Crystal record: La4RuCu2Au (Pmm2)

This crystal was modelled from La4RuCu3 (Pmm2) by replacing 33.3% of the Cu by Au in an ordered pattern.

Our DFT code relaxed the cell in r2SCAN, with our DFT code's soft PAW datasets, plane waves to 500 eV, Gaussian smearing of 0.1 eV. A copy was also relaxed with the hybrid HSE06 (our DFT code), PBEsol (our DFT code) and the machine-learned potential PET-OMAD-S.

Computing times, on virtual CPUs of a shared AMD EPYC server
Method | k-points | One run
r2SCAN (our DFT code) | 10×9×4 | 3.2 min on 1 CPU
PBEsol (our DFT code) | 10×9×4 | 2.5 min on 1 CPU
r2SCAN+SOC (our DFT code) | 10×9×4 | 2.1 min on 6 CPUs
HSE06 (our DFT code) | 8×7×3 | 81 s on 6 CPUs
PET-OMAD-S | n/a | under 1 s on 1 CPU
One run is the wall time to compute the 8-atom cell from scratch, at fixed geometry with those k-points, plus any analysis of its bands, orbitals and charges, which differs between methods.

HSE06 tends to make a metal's bands too wide and its moments too large, so a GGA is often nearer to measurement. The density of states is a broadened average over interpolated bands, and can be 20% or more from the value at the Fermi level itself.

Property | r2SCAN | HSE06 | PBEsol | PET-OMAD-S
Formation energy (eV/atom) | −0.371 | −0.381 | −0.297 | −0.380
Volume per atom (Å³) | 25.53 | 25.93 | 24.37 | 24.13
Bulk modulus (GPa) | 60 | n/a | 64 | n/a
Density of states within 0.4 eV of E_F (states/eV per atom) | 0.76 | 0.63 | 0.82 | n/a
Shear modulus (GPa) | 17 | n/a | 17 | n/a
Debye temperature from elasticity (K) | 165 | n/a | 166 | n/a

It has no band gap in r2SCAN, and the states at the Fermi level are mainly La d. It has none in HSE06 either. PBEsol in the program GPAW has no result, as it didn't converge within the allowed steps.

At 0 K, PBEsol finds no imaginary vibration at the zone centre, though PET-OMAD-S finds it unstable against strain. Its r2SCAN energy of mixing from La4RuCu3 and La4RuAu3 in the Pmm2 structure is +5 meV/atom.

The crystal is orthorhombic (Pmm2). Its primitive cell in POSCAR format:
La4RuCu2Au
1.0
4.0622 0 0
0 4.6884 0
0 0 10.7248
Au Cu Ru La
1 2 1 4
Direct
0 0.5 0.5799
0.5 0 0.2166
0.5 0.5 0.0918
0 0 0.7734
0 0 0.9969
0 0.5 0.285
0.5 0 0.534
0.5 0.5 0.8059